Mg2ScAl3O8 (Cm)

Mg2ScAl3O8 was built from MgAl2O4 (Cmcm) by replacing 25% of the Al by Ga in an ordered pattern, then replacing Ga by Sc.

The DFT code relaxed the cell in r2SCAN, with the DFT code's soft PAW datasets, plane waves to 500 eV, Gaussian smearing of 0.02 eV. A copy was also relaxed with the hybrid HSE06 and PBEsol.

Computing times, on virtual CPUs of a shared AMD EPYC server
Method | k-points | One run
r2SCAN | 10×10×3 | 1.9 min on 1 CPU
PBEsol | 10×10×3 | 86 s on 1 CPU
DD-r2SCANH+SOC | 6×6×2 | 5 min on 6 CPUs
HSE06 | 6×6×2 | 2.2 min on 1 CPU
One run is the wall time to compute the 14-atom cell from scratch, at fixed geometry with those k-points, plus any analysis of its bands, orbitals and charges, which differs between methods. One run of DD-r2SCANH+SOC leaves out the run for its permittivity. Semilocal runs correct the energies, forces and stresses of HSE06 for a coarse k-mesh, and a single run's time leaves them out.

The HSE06 k-mesh is coarse, which can put its gap about 0.05 eV off.

data_Mg2ScAl3O8
_symmetry_space_group_name_H-M 'Cm'
_symmetry_Int_Tables_number 8
_cell_length_a 9.344
_cell_length_b 2.833
_cell_length_c 9.638
_cell_angle_alpha 90
_cell_angle_beta 90.94
_cell_angle_gamma 90
loop_
_atom_site_label
_atom_site_fract_x
_atom_site_fract_y
_atom_site_fract_z
O1 0.0038 0 0.0192
O2 0.0028 0 0.4975
O3 0.458 0 0.7345
O4 0.5466 0 0.2566
O5 0.2695 0 0.3922
O6 0.7349 0 0.6056
O7 0.7132 0 0.889
O8 0.2622 0 0.1211
Mg1 0.1129 0 0.7326
Mg2 0.8914 0 0.2516
Sc1 0.3673 0 0.9247
Al1 0.6327 0 0.0841
Al2 0.6365 0 0.4262
Al3 0.3682 0 0.565

Method | Band gap (eV) | Formation energy (eV/atom) | Volume per atom (Å³) | Mean static permittivity
r2SCAN | 3.86 | −3.212 | 9.11 | 17.7
HSE06 | 5.20 | −3.056 | 9.08 | n/a
PBEsol | 3.33 | −3.014 | 9.13 | 18.3

In r2SCAN the gap is indirect; the valence edge is mainly O p; the conduction edge is mainly Sc d. The hybrid DD-r2SCANH+SOC in a DFT program disagrees on the band gap, giving 6.70 eV.

At 0 K, r2SCAN finds no imaginary vibration at the zone centre, though HSE06 finds it unstable against strain.